Relaxed structures: HfMoS3Te

In HfMoS3Te at 4 GPa, every Hf atom was replaced by Ti, Zr or Sn. Each began in the structure of HfMoS3Te, and the atoms and the lattice relaxed at 4 GPa within its symmetry.

HfMoS3Te (P3m1), at 4 GPa, relaxed in LDA (GPAW):
{"group": "P3m1", "cell": {"a": 3.232, "c": 12.283}, "sites": [["Hf", "1c", "2/3", "1/3", 0.2771], ["Mo", "1b", "1/3", "2/3", 0.7407], ["S", "1b", "1/3", "2/3", 0.4042], ["S", "1c", "2/3", "1/3", 0.6179], ["S", "1c", "2/3", "1/3", 0.8634], ["Te", "1b", "1/3", "2/3", 0.0967]]}

HfMoS3Te (P3m1), at 4 GPa, relaxed in r2SCAN+rVV10 (VASP):
{"group": "P3m1", "cell": {"a": 3.319, "c": 12.484}, "sites": [["Hf", "1c", "2/3", "1/3", 0.2761], ["Mo", "1b", "1/3", "2/3", 0.741], ["S", "1b", "1/3", "2/3", 0.3987], ["S", "1c", "2/3", "1/3", 0.6207], ["S", "1c", "2/3", "1/3", 0.8613], ["Te", "1b", "1/3", "2/3", 0.1022]]}

HfMoS3Te (P3m1), at 4 GPa, relaxed in SCAN+rVV10 (VASP):
{"group": "P3m1", "cell": {"a": 3.285, "c": 12.543}, "sites": [["Hf", "1c", "2/3", "1/3", 0.2772], ["Mo", "1b", "1/3", "2/3", 0.7403], ["S", "1b", "1/3", "2/3", 0.3998], ["S", "1c", "2/3", "1/3", 0.62], ["S", "1c", "2/3", "1/3", 0.8607], ["Te", "1b", "1/3", "2/3", 0.102]]}

HfMoS3Te (P3m1), at 4 GPa, relaxed in optB88-vdW (CP2K):
{"group": "P3m1", "cell": {"a": 3.349, "c": 12.566}, "sites": [["Hf", "1c", "2/3", "1/3", 0.2777], ["Mo", "1b", "1/3", "2/3", 0.7402], ["S", "1b", "1/3", "2/3", 0.3997], ["S", "1c", "2/3", "1/3", 0.6193], ["S", "1c", "2/3", "1/3", 0.8613], ["Te", "1b", "1/3", "2/3", 0.1018]]}

TiMoS3Te (P3m1), at 4 GPa, spin-polarized, relaxed in r2SCAN+D3(BJ) (our DFT code):
{"group": "P3m1", "cell": {"a": 3.223, "c": 12.417}, "sites": [["Mo", "1b", "1/3", "2/3", 0.74], ["S", "1b", "1/3", "2/3", 0.3935], ["S", "1c", "2/3", "1/3", 0.6169], ["S", "1c", "2/3", "1/3", 0.863], ["Te", "1b", "1/3", "2/3", 0.107], ["Ti", "1c", "2/3", "1/3", 0.2797]]}

TiMoS3Te (P3m1), at 4 GPa, spin-polarized, relaxed in rVV10 (our DFT code):
{"group": "P3m1", "cell": {"a": 3.28, "c": 12.473}, "sites": [["Mo", "1b", "1/3", "2/3", 0.7399], ["S", "1b", "1/3", "2/3", 0.393], ["S", "1c", "2/3", "1/3", 0.616], ["S", "1c", "2/3", "1/3", 0.8639], ["Te", "1b", "1/3", "2/3", 0.1076], ["Ti", "1c", "2/3", "1/3", 0.2795]]}

TiMoS3Te (P3m1), at 4 GPa, spin-polarized, relaxed in LDA (GPAW) (doubtful):
{"group": "P3m1", "cell": {"a": 3.17, "c": 12.118}, "sites": [["Mo", "1b", "1/3", "2/3", 0.7404], ["S", "1b", "1/3", "2/3", 0.3956], ["S", "1c", "2/3", "1/3", 0.6143], ["S", "1c", "2/3", "1/3", 0.8665], ["Te", "1b", "1/3", "2/3", 0.1054], ["Ti", "1c", "2/3", "1/3", 0.2778]]}

TiMoS3Te (P3m1), at 4 GPa, spin-polarized, relaxed in SCAN+rVV10 (VASP):
{"group": "P3m1", "cell": {"a": 3.215, "c": 12.509}, "sites": [["Mo", "1b", "1/3", "2/3", 0.7405], ["S", "1b", "1/3", "2/3", 0.3929], ["S", "1c", "2/3", "1/3", 0.6181], ["S", "1c", "2/3", "1/3", 0.8629], ["Te", "1b", "1/3", "2/3", 0.1067], ["Ti", "1c", "2/3", "1/3", 0.2788]]}

TiMoS3Te (P3m1), at 4 GPa, spin-polarized, relaxed in HSE06+D3(BJ) (our DFT code):
{"group": "P3m1", "cell": {"a": 3.158, "c": 12.127}, "sites": [["Mo", "1b", "1/3", "2/3", 0.7407], ["S", "1b", "1/3", "2/3", 0.3968], ["S", "1c", "2/3", "1/3", 0.6147], ["S", "1c", "2/3", "1/3", 0.8666], ["Te", "1b", "1/3", "2/3", 0.1021], ["Ti", "1c", "2/3", "1/3", 0.2792]]}

ZrMoS3Te (P3m1), at 4 GPa, spin-polarized, relaxed in r2SCAN+D3(BJ) (our DFT code):
{"group": "P3m1", "cell": {"a": 3.293, "c": 12.624}, "sites": [["Mo", "1b", "1/3", "2/3", 0.7401], ["S", "1b", "1/3", "2/3", 0.4036], ["S", "1c", "2/3", "1/3", 0.6207], ["S", "1c", "2/3", "1/3", 0.8595], ["Te", "1b", "1/3", "2/3", 0.0968], ["Zr", "1c", "2/3", "1/3", 0.2793]]}

ZrMoS3Te (P3m1), at 4 GPa, spin-polarized, relaxed in rVV10 (our DFT code):
{"group": "P3m1", "cell": {"a": 3.342, "c": 12.699}, "sites": [["Mo", "1b", "1/3", "2/3", 0.74], ["S", "1b", "1/3", "2/3", 0.4038], ["S", "1c", "2/3", "1/3", 0.6197], ["S", "1c", "2/3", "1/3", 0.8603], ["Te", "1b", "1/3", "2/3", 0.0968], ["Zr", "1c", "2/3", "1/3", 0.2793]]}

ZrMoS3Te (P3m1), at 4 GPa, spin-polarized, relaxed in LDA (GPAW) (doubtful):
{"group": "P3m1", "cell": {"a": 3.23, "c": 12.342}, "sites": [["Mo", "1b", "1/3", "2/3", 0.7403], ["S", "1b", "1/3", "2/3", 0.4065], ["S", "1c", "2/3", "1/3", 0.618], ["S", "1c", "2/3", "1/3", 0.8624], ["Te", "1b", "1/3", "2/3", 0.0951], ["Zr", "1c", "2/3", "1/3", 0.2778]]}

ZrMoS3Te (P3m1), at 4 GPa, spin-polarized, relaxed in SCAN+rVV10 (VASP) (doubtful):
{"group": "P3m1", "cell": {"a": 3.293, "c": 12.629}, "sites": [["Mo", "1b", "1/3", "2/3", 0.7403], ["S", "1b", "1/3", "2/3", 0.4026], ["S", "1c", "2/3", "1/3", 0.6209], ["S", "1c", "2/3", "1/3", 0.8598], ["Te", "1b", "1/3", "2/3", 0.0991], ["Zr", "1c", "2/3", "1/3", 0.2774]]}

ZrMoS3Te (P3m1), at 4 GPa, spin-polarized, relaxed in HSE06+D3(BJ) (our DFT code):
{"group": "P3m1", "cell": {"a": 3.225, "c": 12.344}, "sites": [["Mo", "1b", "1/3", "2/3", 0.7404], ["S", "1b", "1/3", "2/3", 0.4076], ["S", "1c", "2/3", "1/3", 0.6183], ["S", "1c", "2/3", "1/3", 0.8624], ["Te", "1b", "1/3", "2/3", 0.0922], ["Zr", "1c", "2/3", "1/3", 0.2791]]}

SnMoS3Te (P3m1), at 4 GPa, relaxed in r2SCAN+D3(BJ) (our DFT code) (doubtful):
{"group": "P3m1", "cell": {"a": 3.281, "c": 13.123}, "sites": [["Mo", "1b", "1/3", "2/3", 0.7373], ["S", "1b", "1/3", "2/3", 0.4153], ["S", "1c", "2/3", "1/3", 0.6222], ["S", "1c", "2/3", "1/3", 0.8525], ["Sn", "1c", "2/3", "1/3", 0.292], ["Te", "1b", "1/3", "2/3", 0.0805]]}

SnMoS3Te (P3m1), at 4 GPa, relaxed in rVV10 (our DFT code):
{"group": "P3m1", "cell": {"a": 3.331, "c": 13.375}, "sites": [["Mo", "1b", "1/3", "2/3", 0.7357], ["S", "1b", "1/3", "2/3", 0.42], ["S", "1c", "2/3", "1/3", 0.6213], ["S", "1c", "2/3", "1/3", 0.8503], ["Sn", "1c", "2/3", "1/3", 0.2963], ["Te", "1b", "1/3", "2/3", 0.0763]]}

SnMoS3Te (P3m1), at 4 GPa, relaxed in LDA (GPAW):
{"group": "P3m1", "cell": {"a": 3.184, "c": 13.176}, "sites": [["Mo", "1b", "1/3", "2/3", 0.7355], ["S", "1b", "1/3", "2/3", 0.4271], ["S", "1c", "2/3", "1/3", 0.6201], ["S", "1c", "2/3", "1/3", 0.8512], ["Sn", "1c", "2/3", "1/3", 0.2961], ["Te", "1b", "1/3", "2/3", 0.0701]]}

SnMoS3Te (P3m1), at 4 GPa, relaxed in r2SCAN+rVV10 (VASP):
{"group": "P3m1", "cell": {"a": 3.285, "c": 13.205}, "sites": [["Mo", "1b", "1/3", "2/3", 0.7368], ["S", "1b", "1/3", "2/3", 0.4163], ["S", "1c", "2/3", "1/3", 0.6223], ["S", "1c", "2/3", "1/3", 0.8515], ["Sn", "1c", "2/3", "1/3", 0.2936], ["Te", "1b", "1/3", "2/3", 0.0796]]}

SnMoS3Te (P3m1), at 4 GPa, relaxed in SCAN+rVV10 (VASP):
{"group": "P3m1", "cell": {"a": 3.268, "c": 13.291}, "sites": [["Mo", "1b", "1/3", "2/3", 0.7359], ["S", "1b", "1/3", "2/3", 0.4179], ["S", "1c", "2/3", "1/3", 0.6221], ["S", "1c", "2/3", "1/3", 0.8499], ["Sn", "1c", "2/3", "1/3", 0.2955], ["Te", "1b", "1/3", "2/3", 0.0787]]}

SnMoS3Te (P3m1), at 4 GPa, relaxed in HSE06+D3(BJ) (our DFT code):
{"group": "P3m1", "cell": {"a": 3.24, "c": 12.61}, "sites": [["Mo", "1b", "1/3", "2/3", 0.7393], ["S", "1b", "1/3", "2/3", 0.4126], ["S", "1c", "2/3", "1/3", 0.6202], ["S", "1c", "2/3", "1/3", 0.8585], ["Sn", "1c", "2/3", "1/3", 0.2843], ["Te", "1b", "1/3", "2/3", 0.0849]]}

SnMoS3Te (P3m1), at 4 GPa, relaxed in optB88-vdW (CP2K):
{"group": "P3m1", "cell": {"a": 3.296, "c": 13.825}, "sites": [["Mo", "1b", "1/3", "2/3", 0.7336], ["S", "1b", "1/3", "2/3", 0.4283], ["S", "1c", "2/3", "1/3", 0.6227], ["S", "1c", "2/3", "1/3", 0.8449], ["Sn", "1c", "2/3", "1/3", 0.3034], ["Te", "1b", "1/3", "2/3", 0.0672]]}
